Relaxed structures: Ti4NbN4

One point defect at a time was put into Ti4NbN4: Ti vacancy; Nb vacancy; Ti-on-Nb antisite. The perfect cell has 36 atoms. Its lattice was held, and the atoms relaxed.

A neutral Ti vacancy in Ti4NbN4 (I4/m), 36-atom cell, relaxed in r2SCAN:
35
Lattice="0 -6.7076 4.2634 -6.7076 0 4.2634 0 -6.7076 -4.2634" pbc="T T T"
Ti -0.704 -8.793 -2.141
Ti -2.126 -5.977 -2.091
Ti -1.374 -10.731 0
N -0.7 -8.746 0
Ti -2.669 -7.914 0
N -4.684 -7.461 0
Nb -6.645 -6.665 0
N -1.959 -6.032 0
Ti -1.244 -4.099 0
N -0.658 -2.036 0
N -4.034 -12.093 2.106
N -1.301 -10.752 2.147
N -5.409 -9.378 2.144
Ti -0.704 -8.793 2.141
N -2.671 -8.008 2.125
Ti -4.627 -7.389 2.067
Ti -2.126 -5.977 2.091
Ti -5.974 -4.658 2.075
N -1.301 -4.044 2.117
Nb -3.37 -3.374 2.091
N -5.409 -2.67 2.119
N -2.671 -1.3 2.138
Nb -3.37 -10.081 2.173
N -4.034 -5.385 2.157
N -6.106 -11.338 4.263
Ti -5.468 -9.378 4.263
Ti -2.65 -7.973 4.263
N -4.629 -7.402 4.263
Nb -6.64 -6.72 4.263
N -2.032 -6.016 4.263
Ti -4.067 -5.434 4.263
N -6.007 -4.68 4.263
Ti -5.422 -2.697 4.263
Ti -4.627 -7.389 6.46
Ti -5.974 -4.658 6.452

A neutral Ti vacancy in Ti4NbN4 (I4/m), 36-atom cell, relaxed in PBEsol:
35
Lattice="0 -6.6698 4.2313 -6.6698 0 4.2313 0 -6.6698 -4.2313" pbc="T T T"
Ti -0.71 -8.751 -2.123
Ti -2.117 -5.939 -2.079
Ti -1.342 -10.685 0
N -0.699 -8.697 0
Ti -2.643 -7.867 0
N -4.657 -7.403 0
Nb -6.618 -6.631 0
N -1.96 -5.994 0
Ti -1.228 -4.083 0
N -0.658 -2.024 0
N -4.015 -12.025 2.103
N -1.299 -10.692 2.127
N -5.374 -9.324 2.126
Ti -0.71 -8.751 2.123
N -2.656 -7.968 2.109
Ti -4.59 -7.361 2.055
Ti -2.117 -5.939 2.079
N -4.015 -5.355 2.129
Ti -5.936 -4.615 2.069
N -1.299 -4.022 2.104
Nb -3.351 -3.357 2.07
N -5.374 -2.654 2.106
N -2.656 -1.299 2.122
Nb -3.351 -10.027 2.161
N -6.056 -11.284 4.231
Ti -5.443 -9.313 4.231
Ti -2.62 -7.916 4.231
N -4.608 -7.36 4.231
Nb -6.613 -6.684 4.231
N -2.021 -5.977 4.231
Ti -4.053 -5.415 4.231
N -5.971 -4.657 4.231
Ti -5.404 -2.667 4.231
Ti -4.59 -7.361 6.407
Ti -5.936 -4.615 6.393

A neutral Nb vacancy in Ti4NbN4 (I4/m), 36-atom cell, relaxed in r2SCAN:
{"group": "I4/m", "cell": {"a": 9.486, "c": 8.527}, "sites": [["N", "8h", 0.1028, 0.7938, 0], ["N", "8h", 0.1038, 0.7955, 0.5], ["N", "16i", 0.1007, 0.2944, 0.2482], ["Nb", "2b", 0, 0, 0.5], ["Nb", "4d", 0, 0.5, 0.25], ["Ti", "8h", 0.0966, 0.2876, 0.5], ["Ti", "8h", 0.0991, 0.2859, 0], ["Ti", "16i", 0.1035, 0.7901, 0.2438]]}

A neutral Nb vacancy in Ti4NbN4 (I4/m), 36-atom cell, relaxed in PBEsol:
{"group": "I4/m", "cell": {"a": 9.433, "c": 8.463}, "sites": [["N", "8h", 0.1021, 0.7947, 0], ["N", "8h", 0.1034, 0.7961, 0.5], ["N", "16i", 0.1006, 0.2947, 0.2483], ["Nb", "2b", 0, 0, 0.5], ["Nb", "4d", 0, 0.5, 0.25], ["Ti", "8h", 0.0971, 0.287, 0.5], ["Ti", "8h", 0.0999, 0.2856, 0], ["Ti", "16i", 0.1034, 0.7893, 0.2437]]}

A neutral Ti-on-Nb antisite in Ti4NbN4 (I4/m), 36-atom cell, relaxed in r2SCAN:
{"group": "I4/m", "cell": {"a": 9.486, "c": 8.527}, "sites": [["N", "8h", 0.0992, 0.8018, 0], ["N", "8h", 0.1019, 0.7958, 0.5], ["N", "16i", 0.1014, 0.2954, 0.2499], ["Nb", "2b", 0, 0, 0.5], ["Nb", "4d", 0, 0.5, 0.25], ["Ti", "2a", 0, 0, 0], ["Ti", "8h", 0.1006, 0.292, 0], ["Ti", "8h", 0.102, 0.2939, 0.5], ["Ti", "16i", 0.1024, 0.7919, 0.2507]]}

A neutral Ti-on-Nb antisite in Ti4NbN4 (I4/m), 36-atom cell, relaxed in PBEsol:
{"group": "I4/m", "cell": {"a": 9.433, "c": 8.463}, "sites": [["N", "8h", 0.099, 0.8014, 0], ["N", "8h", 0.1014, 0.7959, 0.5], ["N", "16i", 0.101, 0.2957, 0.2499], ["Nb", "2b", 0, 0, 0.5], ["Nb", "4d", 0, 0.5, 0.25], ["Ti", "2a", 0, 0, 0], ["Ti", "8h", 0.1009, 0.2905, 0], ["Ti", "8h", 0.1023, 0.2922, 0.5], ["Ti", "16i", 0.1024, 0.7906, 0.2503]]}
